Relaxed structures: TiIr

In TiIr, every Ir atom was replaced by Co or Ag. Each began in the structure of TiIr, and the atoms and the lattice relaxed within its symmetry.

TiIr (P4/mmm), unstable to distortion according to a learned potential, relaxed in PBEsol (VASP):
{"group": "P4/mmm", "cell": {"a": 2.899, "c": 3.473}, "sites": [["Ir", "1d", 0.5, 0.5, 0.5], ["Ti", "1a", 0, 0, 0]]}

TiIr (P4/mmm), unstable to distortion according to a learned potential, relaxed in r2SCAN-L (VASP):
{"group": "P4/mmm", "cell": {"a": 2.934, "c": 3.495}, "sites": [["Ir", "1d", 0.5, 0.5, 0.5], ["Ti", "1a", 0, 0, 0]]}

TiCo (P4/mmm), held on the lattice of TiIr, spin-polarized, relaxed in PBEsol (VASP):
{"group": "P4/mmm", "cell": {"a": 2.899, "c": 3.473}, "sites": [["Co", "1d", 0.5, 0.5, 0.5], ["Ti", "1a", 0, 0, 0]]}

TiCo (P4/mmm), held on the lattice of TiIr, spin-polarized, relaxed in r2SCAN (GPAW) (doubtful):
{"group": "P4/mmm", "cell": {"a": 2.922, "c": 3.494}, "sites": [["Co", "1d", 0.5, 0.5, 0.5], ["Ti", "1a", 0, 0, 0]]}

TiCo (P4/mmm), held on the lattice of TiIr, spin-polarized, relaxed in r2SCAN-L (VASP) (doubtful):
{"group": "P4/mmm", "cell": {"a": 2.934, "c": 3.495}, "sites": [["Co", "1d", 0.5, 0.5, 0.5], ["Ti", "1a", 0, 0, 0]]}

TiCo (P4/mmm), held on the lattice of TiIr, spin-polarized, relaxed in LDA (SIESTA):
{"group": "P4/mmm", "cell": {"a": 2.884, "c": 3.434}, "sites": [["Co", "1d", 0.5, 0.5, 0.5], ["Ti", "1a", 0, 0, 0]]}
